Mg2Zn4Se2S3Te (Cm)

Mg2Zn4Se2S3Te was built from Mg2Zn4Se5Te (Cm; itself made from ZnSe by substitution) by replacing 60% of the Se by S in an ordered pattern.

How was it computed?
VASP relaxed the cell in r2SCAN, with PBE PAW potentials (Mg, S, Zn, Se, Te), a 450 eV cutoff, Gaussian smearing of 0.02 eV. That geometry also served for the hybrid HSE06 (VASP). A copy was also relaxed with PBEsol (VASP).

Computing times, on virtual CPUs of a shared Intel Xeon server
Method | k-points | One run
r2SCAN (VASP) | 6×4×6 | not given
r2SCAN (GPAW) | 6×4×6 | 13 min on 8 CPUs
PBEsol (VASP) | 6×4×6 | not given
SCAN (GPAW) | 6×4×6 | 11 min on 8 CPUs
OFR2 (VASP) | 6×4×6 | not given
r2SCANh (VASP) | 3×2×3 | not given
HSE06 (VASP) | 3×2×3 | not given
One run is the wall time to compute the 12-atom cell from scratch, at fixed geometry with those k-points, plus any analysis of its bands, orbitals and charges, which differs between methods.

Spin-orbit coupling is left out of the properties listed below, though the crystal holds Te. The formation energy's elemental references include the S8 molecule.

What does the calculation predict?
Band gap (eV): r2SCAN gives 1.57, HSE06 gives 2.09, PBEsol gives 0.98
Formation energy (eV/atom): r2SCAN gives −1.036, PBEsol gives −0.843
Volume per atom (Å³): r2SCAN gives 23.08, PBEsol gives 22.79
Harmonic-mean electron mass (m_e): r2SCAN gives 0.185, PBEsol gives 0.150

In r2SCAN the gap is direct; the valence edge is mainly Te p; the conduction edge is mainly Zn s and S s.

What is known of its stability?
At 0 K, the machine-learned potential MACE-MPA-0 finds no imaginary vibration in a supercell of 24 atoms.

Where are the atoms?
The crystal is monoclinic, Cm (No. 8), with a = 20.953 Å, b = 4.033 Å, c = 6.949 Å, β = 109.4°. Its sites are Mg 2a (0.9947, 0, 0.003), 2a (0.1612, 0, 0.464); Zn 2a (0.5027, 0, 0.501), 2a (0.6668, 0, 0.025), 2a (0.8326, 0, 0.503), 2a (0.3407, 0, 0.999); S 2a (0.0374, 0, 0.377), 2a (0.7116, 0, 0.378), 2a (0.8721, 0, 0.867); Se 2a (0.5427, 0, 0.877), 2a (0.3773, 0, 0.379); Te 2a (0.2102, 0, 0.878).